Hf2RuAl3 (R-3m)

The starting structure is a calculated one from the Alexandria database (agm005681709).

How was it computed?
We optimised the atoms and lattice with plane-wave r2SCAN in our DFT code, keeping the symmetry. For comparison we relaxed it with the hybrid HSE06 (our DFT code).

Computing times, on virtual CPUs of a shared AMD EPYC server
Method | k-points | One run
r2SCAN (our DFT code) | 8×8×8 | 39 s on 1 CPU
LAK (VASP) | 8×8×8 | not given
HSE06 (our DFT code) | 7×7×7 | 88 s on 4 CPUs
HISS (our DFT code) | 7×7×7 | 54 s on 4 CPUs
PBEsol+DMFT (w2dynamics) | 10×10×10 | not given
One run is the wall time to compute the 6-atom cell from scratch, at fixed geometry with those k-points, plus any analysis of its bands, orbitals and charges, which differs between methods. DMFT's k-points and times are for primitive cells, which can have fewer atoms, and one run covers its bands and all the iterations of its loop.

The plasma energy is the unscreened one, from the bands' slopes on the Fermi surface, which was sampled on a fine grid of its own, and not on the k-mesh. It is not the plasmon's energy, which is shifted by transitions between bands. Among metals that have been measured, Drude fits to optical data mostly come within 10% of such values for simple and noble metals. They are up to about 40% lower for transition metals and their compounds, and lower still for strongly correlated ones. The mean over directions is a root mean square. Spin-orbit coupling can matter with Hf: in tests on metals with 5d elements, it lowered the plasma energy by 5% typically and 17% at most. The resistivity is only the part that phonons cause in a perfect, ordered crystal, by the Boltzmann equation with harmonic phonons and no thermal expansion. ABINIT's is scaled to our DFT code's PBEsol plasma energy. In tests, half of 74 compounds measured 1.1 to 2 times r2SCAN's value, or 1.2 to 2.1 times PBEsol's, in part from their defects. A quarter measured more, carbides often several times as much, and a few about a third less than was computed. Spin-orbit coupling is left out, and can matter with Hf: in tests with Ta, W, Re, Ir and Pt, leaving it out put the resistivity 4 to 36% low. The mean over directions is the inverse of the mean conductivity, and is near a polycrystal's value. HSE06 tends to make a metal's bands too wide and its moments too large, so a GGA is often nearer to measurement.

Where are the atoms?
The crystal is trigonal (R-3m). Its primitive cell in POSCAR format:
Hf2RuAl3
1.0
2.6114 1.5077 4.2316
-2.6114 1.5077 4.2316
0 -3.0154 4.2316
Al Ru Hf
3 1 2
Direct
0 0 0.5
0.5 0 0
0 0.5 0
0 0 0
0.3714 0.3714 0.3714
0.6286 0.6286 0.6286

What does the calculation predict?
Method | Formation energy (eV/atom) | Volume per atom (Å³) | Resistivity from phonons at 300 K (mean over directions), in μΩ cm | Drude plasma energy (mean over directions), in eV
r2SCAN | −0.636 | 16.66 | 36.5 | 4.03
HSE06 | −0.652 | 16.68 | n/a | n/a

It has no band gap in r2SCAN, and the states at the Fermi level are mainly Hf d and Ru d. It has none in HSE06 or HISS either. PBEsol in our DFT code disagrees on the resistivity from phonons at 300 K (mean over directions), giving 47.7 μΩ cm. Dynamical mean-field theory (PBEsol+DMFT in w2dynamics; U = 4.7 eV and J = 0.62 eV on Ru d) describes the paramagnet at 600 K. Such results depend on U and J. The paramagnet is a Fermi liquid. It has a mass enhancement of 1.0 and no large unscreened d moment.

What is known of its stability?
At 0 K, r2SCAN finds no imaginary vibration in a supercell of 48 atoms.